Relaxed structures: Fe2PtNi

Films of Fe2PtNi with (110) faces were cut to different thicknesses. Each has the bulk's composition, and bare surfaces. Indices refer to the conventional cell of the ordered crystal (Pmmm). On the tetragonal axes of the simpler crystal in which Ni and Pt aren't told apart, (110) is of the type {101}. The in-plane lattice was held at the bulk's, and all atoms relaxed.

The (110) surface of Fe2PtNi (Pmmm), 4.2 Å film, spin-polarized, relaxed in PBEsol (VASP):
8
Lattice="5.1481 0 0 0 4.4602 0 0 0 15.1176" pbc="T T F"
Pt 0 0.854 6.515
Fe 1.361 3.05 6.482
Fe 3.787 3.05 6.482
Ni 2.574 0.82 6.624
Ni 2.574 3.507 8.494
Fe 1.361 1.276 8.636
Fe 3.787 1.276 8.636
Pt 0 3.472 8.603

The (110) surface of Fe2PtNi (Pmmm), 6.4 Å film, spin-polarized, relaxed in PBEsol (VASP):
12
Lattice="5.1481 0 0 0 4.4602 0 0 0 17.2353" pbc="T T F"
Pt 0 0.743 6.475
Ni 2.574 0.696 6.604
Fe 1.353 2.922 6.554
Fe 3.795 2.922 6.554
Fe 1.355 1.398 8.618
Fe 3.793 1.398 8.618
Pt 0 3.628 8.618
Ni 2.574 3.628 8.618
Ni 2.574 2.1 10.631
Fe 1.353 4.333 10.681
Fe 3.795 4.333 10.681
Pt 0 2.052 10.76

The (110) surface of Fe2PtNi (Pmmm), 8.5 Å film, spin-polarized, relaxed in PBEsol (VASP):
16
Lattice="5.1481 0 0 0 4.4602 0 0 0 19.3529" pbc="T T F"
Pt 0 0.755 6.481
Fe 1.364 2.935 6.535
Fe 3.784 2.935 6.535
Ni 2.574 0.698 6.615
Fe 1.361 1.357 8.63
Fe 3.787 1.357 8.63
Pt 0 3.594 8.593
Ni 2.574 3.581 8.625
Ni 2.574 2.143 10.728
Fe 1.361 4.367 10.723
Fe 3.787 4.367 10.723
Pt 0 2.13 10.76
Ni 2.574 0.566 12.738
Fe 1.364 2.79 12.818
Fe 3.784 2.79 12.818
Pt 0 0.509 12.872
